Crystal record: W3MoSO7 (Pm)

W3MoSO7 was built from W3MoS8 (Pmm2; itself made from WS2 by substitution) by replacing 87.5% of the S by O in an ordered pattern.

We optimised the atoms and lattice with plane-wave r2SCAN+D3(BJ) in our DFT code, keeping the symmetry. For comparison we relaxed it with the hybrid HSE06+D3(BJ) (our DFT code).

Computing times, on virtual CPUs of a shared AMD EPYC server
Method | k-points | One run
r2SCAN+D3(BJ) (our DFT code) | 10×3×6 | 1.7 min on 1 CPU
r2SCAN (VASP) | 10×3×6 | not given
HLE17 (VASP) | 10×3×6 | not given
MN15 (VASP) | 6×2×3 | not given
HSE06+D3(BJ) (our DFT code) | 5×2×3 | 85 s on 1 CPU
One run is the wall time to compute the 12-atom cell from scratch, at fixed geometry with those k-points, plus any analysis of its bands, orbitals and charges, which differs between methods. Semilocal runs correct the energies, forces and stresses of HSE06+D3(BJ) (our DFT code) for a coarse k-mesh, and a single run's time leaves them out.

Spin-orbit coupling is left out of the properties listed below, though the crystal holds W. The formation energy's elemental references include the S8 molecule. HSE06+D3(BJ) (our DFT code): In tests on layered crystals, this functional made a layer's own lattice about 1% too small, and put the layers about 3% too close. The HSE06+D3(BJ) k-mesh is coarse, which can put its gap about 0.05 eV off.

Property | Method and value
Band gap (eV) | r2SCAN+D3(BJ) gives 0.77, HSE06+D3(BJ) gives 1.22
Formation energy (eV/atom) | r2SCAN+D3(BJ) gives −1.889, HSE06+D3(BJ) gives −1.690
Volume per atom (Å³) | r2SCAN+D3(BJ) gives 12.39, HSE06+D3(BJ) gives 11.88
Bulk modulus (GPa) | HSE06+D3(BJ) gives 119

In r2SCAN+D3(BJ) the gap is indirect; the valence edge is mainly O p, W d and Mo d; the conduction edge is mainly W d. MN15 typically makes a semiconductor's gap 1.1 eV too wide. The hybrid MN15 in the program VASP disagrees on the band gap, giving 2.71 eV.

At 0 K, r2SCAN+D3(BJ) finds no imaginary vibration at the zone centre. Its r2SCAN+D3(BJ) energy of mixing from W3MoS8 and W3MoO8 in the Pmm2 structure is +36 meV/atom.

The crystal is monoclinic (Pm). Its primitive cell in extended XYZ format, in Å:
12
Lattice="2.8551 0 0 0 10.5895 -0.0238 0 -0.0108 4.9184" pbc="T T T"
O 0 3.891 3.266
O 1.428 9.504 4.063
O 1.428 1.345 4.091
O 1.428 3.85 0.831
O 0 9.507 1.602
O 1.428 6.276 0.804
O 0 1.348 1.632
S 0 6.748 3.284
Mo 0 5.075 1.609
W 0 0.136 3.269
W 1.428 5.065 4.128
W 1.428 0.139 0.811